Trigonal LaYSbTe from first principles

The starting structure is a calculated one from the Alexandria database (agm005190466).

r2SCAN: meta-GGA DFT (our DFT code), gave the structure
HSE06: hybrid DFT (our DFT code), relaxed for itself

Computing times, on virtual CPUs of a shared AMD EPYC server
Method | k-points | One run
r2SCAN (our DFT code) | 11×11×11 | 1.9 min on 1 CPU
MS1 (VASP) | 11×11×11 | not given
r2SCAN+SOC (our DFT code) | 11×11×11 | 93 s on 8 CPUs
HSE06 (our DFT code) | 9×9×9 | 60 s on 8 CPUs
One run is the wall time to compute the 4-atom cell from scratch, at fixed geometry with those k-points, plus any analysis of its bands, orbitals and charges, which differs between methods.

The plasma energy is the unscreened one, from the bands' slopes on the Fermi surface, which was sampled on a fine grid of its own, and not on the k-mesh. It is not the plasmon's energy, which is shifted by transitions between bands. Among metals that have been measured, Drude fits to optical data mostly come within 10% of such values for simple and noble metals. They are up to about 40% lower for transition metals and their compounds, and lower still for strongly correlated ones. The mean over directions is a root mean square. The resistivity is only the part that phonons cause in a perfect, ordered crystal, by the Boltzmann equation with harmonic phonons and no thermal expansion. In tests, half of 74 compounds measured 1.1 to 2 times r2SCAN's value, or 1.2 to 2.1 times PBEsol's, in part from their defects. A quarter measured more, carbides often several times as much, and a few about a third less than was computed. The mean over directions is the inverse of the mean conductivity, and is near a polycrystal's value. HSE06 tends to make a metal's bands too wide and its moments too large, so a GGA is often nearer to measurement.

Property | Method and value
Formation energy (eV/atom) | r2SCAN gives −1.631, HSE06 gives −1.617
Volume per atom (Å³) | r2SCAN gives 32.17, HSE06 gives 31.74
Resistivity from phonons at 300 K (mean over directions), in μΩ cm | r2SCAN gives 22.5
Drude plasma energy (mean over directions), in eV | r2SCAN gives 4.04

It has no band gap in r2SCAN, and the states at the Fermi level are mainly La d and Y d. It has none in HSE06 either.

At 0 K, r2SCAN finds no imaginary vibration in a supercell of 256 atoms.

data_LaYSbTe
_symmetry_space_group_name_H-M 'R3m'
_symmetry_Int_Tables_number 160
_cell_length_a 4.491
_cell_length_b 4.491
_cell_length_c 22.104
_cell_angle_alpha 90
_cell_angle_beta 90
_cell_angle_gamma 120
loop_
_atom_site_label
_atom_site_fract_x
_atom_site_fract_y
_atom_site_fract_z
Y1 0 0 0.4932
Sb1 0 0 0.7517
Te1 0 0 0.2417
La1 0 0 0.0003